Relaxed structures: NbPO5

One point defect at a time was put into NbPO5: P vacancy; Nb vacancy. The perfect cell has 28 atoms. Its lattice was held, and the atoms relaxed.

A neutral P vacancy in NbPO5 (P4/nmm), 28-atom cell, spin-polarized, relaxed in PBE (VASP):
{"group": "I-42m", "cell": {"a": 9.165, "c": 8.386}, "sites": [["Nb", "8i", 0.2494, 0.2494, 0.3698], ["O", "8i", 0.0963, 0.0963, 0.8918], ["O", "8i", 0.1011, 0.1011, 0.4326], ["O", "8i", 0.237, 0.237, 0.1587], ["O", "16j", 0.0966, 0.4023, 0.3951], ["P", "2a", 0, 0, 0], ["P", "4c", 0, 0.5, 0]]}
